Relaxed structures: Ag4GeCS6

Films of Ag4GeCS6 with (010) faces were cut to different thicknesses. Each has the bulk's composition, and bare surfaces. Indices refer to the conventional cell of the ordered crystal (Cm). The in-plane lattice was held at the bulk's, and all atoms relaxed.

The (010) surface of Ag4GeCS6 (Cm), 5.9 Å film, relaxed in PBE:
12
Lattice="7.0473 0 0 -0.4331 6.9916 0 0 0 16.746" pbc="T T F"
S 2.45 4.996 6.429
S 5.837 2.027 6.836
Ag 3.306 2.715 6.908
Ag 0.418 3.794 6.879
S 2.184 1.021 8.373
C 5.769 1.262 8.373
Ge 2.82 6.09 8.373
S 5.128 6.511 8.373
Ag 3.306 2.715 9.838
S 5.837 2.027 9.91
Ag 0.418 3.794 9.867
S 2.45 4.996 10.317

The (010) surface of Ag4GeCS6 (Cm), 11.8 Å film, relaxed in PBE:
24
Lattice="7.0473 0 0 -0.4331 6.9916 0 0 0 22.6534" pbc="T T F"
S 2.631 4.948 6.52
Ag 3.548 2.776 7.219
S 6.003 2.024 7.256
Ag 0.647 3.75 7.287
S 2.249 0.996 8.33
Ge 2.892 6.086 8.431
S 5.233 6.474 8.719
C 5.877 1.239 8.781
Ag -0.257 4.395 10.209
S 2.224 4.82 10.193
S 5.816 2.049 10.288
Ag 3.06 2.391 10.266
Ag -0.04 0.899 12.444
S 5.599 5.545 12.366
Ag 2.843 5.887 12.387
S 2.441 1.324 12.46
S 5.45 2.979 13.935
C 5.661 4.735 13.873
Ge 3.109 2.591 14.222
S 2.033 4.492 14.323
Ag 0.864 0.254 15.367
S 5.786 5.52 15.397
Ag 3.331 6.272 15.434
S 2.848 1.452 16.134

The (010) surface of Ag4GeCS6 (Cm), 17.7 Å film, relaxed in PBE:
36
Lattice="7.0473 0 0 -0.4331 6.9916 0 0 0 28.5607" pbc="T T F"
S 2.588 5.008 6.463
S 5.965 2.068 7.148
Ag 0.605 3.789 7.127
Ag 3.516 2.831 7.154
S 2.219 1.056 8.3
Ge 2.893 6.16 8.362
C 5.84 1.29 8.678
S 5.187 6.534 8.659
Ag 0.222 3.967 10.105
S 5.837 2.03 10.217
Ag 3.058 2.498 10.183
S 2.412 4.964 10.24
S 2.613 1.409 12.438
Ag 3 5.98 12.537
S 5.589 5.485 12.743
Ag 0.446 0.399 12.752
Ge 3.011 2.655 14.28
S 5.325 2.981 14.28
S 1.913 4.54 14.28
C 5.541 4.735 14.28
Ag 0.446 0.399 15.809
S 5.589 5.485 15.818
Ag 3 5.98 16.023
S 2.613 1.409 16.123
S 5.837 2.03 18.343
S 2.412 4.964 18.321
Ag 3.058 2.498 18.378
Ag 0.222 3.967 18.455
C 5.84 1.29 19.882
S 5.187 6.534 19.901
Ge 2.893 6.16 20.199
S 2.219 1.056 20.261
S 5.965 2.068 21.412
Ag 3.516 2.831 21.407
Ag 0.605 3.789 21.434
S 2.588 5.008 22.097
